Monoclinic Ta2Nb3CN4 from first principles

The starting structure is that of NbN (P-6m2), with 1/5 of the N replaced by C and 2/5 of the Nb replaced by Ta in one ordered arrangement.

Method
We optimised the atoms and lattice with plane-wave PBEsol in Quantum ESPRESSO, keeping the symmetry. For comparison we relaxed it with the machine-learned potential PET-MAD-S 1.6.

Computing times, on virtual CPUs of a shared server
Method | k-points | One run
PBEsol (Quantum ESPRESSO) | 11×11×3 | 4 min on 8 CPUs
r2SCAN+rVV10 (VASP) | 11×11×3 | not given
PET-MAD-S 1.6 | n/a | under 1 s on 1 CPU
One run is the wall time to compute the 10-atom cell from scratch, at fixed geometry with those k-points, plus any analysis of its bands, orbitals and charges, which differs between methods.

The density of states is a broadened average over interpolated bands, and can be 20% or more from the value at the Fermi level itself. The formation energy's elemental references include diamond-cubic C.

Structure
The crystal is monoclinic (Cm). Its primitive cell in POSCAR format:
Ta2Nb3CN4
1.0
-3.8261 -1.4746 -0.0126
-3.8261 1.4746 -0.0126
3.0166 0 -9.5094
C N Nb Ta
1 4 3 2
Direct
0.3987 0.3987 0.9328
0.2042 0.2042 0.1376
0.0006 0.0006 0.3354
0.7975 0.7975 0.5306
0.5986 0.5986 0.7301
0.5025 0.5025 0.167
0.8981 0.8981 0.7671
0.7009 0.7009 0.9667
0.3005 0.3005 0.3664
0.0983 0.0983 0.5664

Properties
Method | Formation energy (eV/atom) | Volume per atom (Å³) | Bulk modulus (GPa) | Density of states at E_F (states/eV per atom)
PBEsol | −1.159 | 10.74 | n/a | 0.32
PET-MAD-S 1.6 | −1.201 | 10.99 | 263 | n/a

It has no band gap in PBEsol, and the states at the Fermi level are mainly Nb d and Ta d.

Stability
At 0 K, PET-MAD-S 1.6 finds no imaginary vibration in a supercell of 40 atoms.